Relaxed structures: Zn2GaAl3O8

One point defect at a time was put into Zn2GaAl3O8: O vacancy (next to 2 Al, 1 Ga and 1 Zn); Zn vacancy; Ga-on-Zn antisite. The perfect cell has 28 atoms. Its lattice was held, and the atoms relaxed.

A neutral O vacancy (next to 2 Al, 1 Ga and 1 Zn) in Zn2GaAl3O8 (R-3m), 28-atom cell, relaxed in PBEsol (VASP):
27
Lattice="-2.8751 4.9798 0 2.8751 4.9798 0 0 -3.3199 -9.4964" pbc="T T T"
Ga -2.848 1.644 -9.485
Zn 0.019 -0.011 -8.913
O 0.028 -1.83 -8.211
O -1.557 0.899 -8.209
O 1.599 0.89 -8.211
O 0.011 3.313 -8.115
Al -1.42 2.481 -7.085
Al 1.459 2.477 -7.137
Al 0.016 4.969 -7.085
O 0.03 1.785 -6.077
O 1.344 4.061 -6.077
O 0.006 6.636 -6.121
O -1.239 4.035 -6.005
Zn 0.046 -0.027 -5.352
Ga 0.156 3.23 -4.699
Zn -0.312 6.82 -4.09
O -1.318 2.553 -3.458
O 0.005 4.845 -3.458
O -0.026 0.015 -3.373
Al -0.086 1.642 -2.357
Al -1.445 4.154 -2.435
Al 1.41 4.233 -2.357
O 0.04 3.297 -1.437
O -1.59 5.738 -1.337
O 1.553 5.743 -1.26
O -0.014 8.467 -1.337
Zn -0.043 6.665 -0.564

A neutral Ga-on-Zn antisite in Zn2GaAl3O8 (R-3m), 28-atom cell, spin-polarized, relaxed in PBEsol (VASP):
28
Lattice="-2.8751 4.9798 0 2.8751 4.9798 0 0 -3.3199 -9.4964" pbc="T T T"
Ga 0 6.64 -9.486
Zn 0 0 -8.909
O 0 -1.822 -8.192
O -1.578 0.911 -8.192
O 1.578 0.911 -8.192
O 0 3.32 -8.122
Al -1.43 2.494 -7.137
Al 1.43 2.494 -7.137
Al 0 4.971 -7.137
O 0 1.818 -6.06
O -1.3 4.071 -6.06
O 1.3 4.071 -6.06
O 0 6.64 -6.115
Zn 0 0 -5.332
Ga 0 3.32 -4.778
Ga 0 6.64 -4.157
O -1.308 2.565 -3.452
O 1.308 2.565 -3.452
O 0 4.83 -3.452
O 0 0 -3.355
Al 0 1.65 -2.353
Al -1.446 4.155 -2.353
Al 1.446 4.155 -2.353
O 0 3.32 -1.393
O -1.575 5.73 -1.295
O 1.575 5.73 -1.295
O 0 8.458 -1.295
Zn 0 6.64 -0.581
